Computed properties of Y2TaN3O (Immm)

This crystal was derived from La2TaN3O (Immm) by replacing La by Y.

Method
We optimised the atoms and lattice with plane-wave r2SCAN in our DFT code, keeping the symmetry. For comparison we relaxed it with the hybrid HSE06 (our DFT code) and PBEsol (our DFT code).

Computing times, on virtual CPUs of a shared AMD EPYC server
Method | k-points | One run
r2SCAN (our DFT code) | 10×10×10 | 76 s on 1 CPU
r2SCAN (VASP) | 10×10×10 | not given
PBEsol (our DFT code) | 10×10×10 | 45 s on 1 CPU
r2SCAN (our DFT code, second run) | 10×10×10 | 34 s on 1 CPU
HSE06 (our DFT code) | 10×10×10 | 43 s on 8 CPUs
HISS (our DFT code) | 10×10×10 | 45 s on 8 CPUs
RPA@r2SCAN (VASP) | n/a | not given
One run is the wall time to compute the 7-atom cell from scratch, at fixed geometry with those k-points, plus any analysis of its bands, orbitals and charges, which differs between methods. The RPA's time for a cell covers about twenty starts of its program, on the primitive cell and several k-meshes, which count as one run.

A machine-learned potential finds that this structure, once disturbed, distorts and gains at least 108 meV per atom.

Structure
The crystal is orthorhombic (Immm). Its primitive cell in fractional coordinates:
a, b, c = 3.884, 3.984, 6.733 Å; α, β, γ = 107.21°, 106.76°, 90°
N 0 0.5 0
N 0.8293 0.8293 0.6586
N 0.1707 0.1707 0.3414
O 0.5 0 0
Y 0.6509 0.6509 0.3018
Y 0.3491 0.3491 0.6982
Ta 0 0 0

Ta has 4 N at 1.99 to 2.09 and 2 O at 1.94 Å.

Stability
At 0 K, PBEsol finds it unstable, with imaginary vibration at the zone centre (down to 334i cm⁻¹). The RPA's numerical error is about 5 meV per atom in a crystal with a clear gap and 15 in one without, or at times three times that, so it doesn't resolve smaller differences. In RPA@r2SCAN (VASP), at the r2SCAN geometry, this crystal's formation energy from the elements is −1.865 eV/atom.

Properties
Property | r2SCAN | HSE06 | PBEsol
Band gap (eV) | 0.58 | 1.21 | 0.10
Formation energy (eV/atom) | −1.971 | −1.821 | −1.812
Volume per atom (Å³) | 13.55 | 13.47 | 13.38
Harmonic-mean electron mass (m_e) | n/a | 0.257 | n/a
Harmonic-mean hole mass (m_e) | 0.30 | 0.30 | n/a
Highest TO phonon at Γ (cm⁻¹) | n/a | 776 | 777

In r2SCAN the gap is direct; the valence edge is mainly N p; the conduction edge is mainly Ta d. The hybrid HISS in our DFT code disagrees on the band gap, giving 1.78 eV.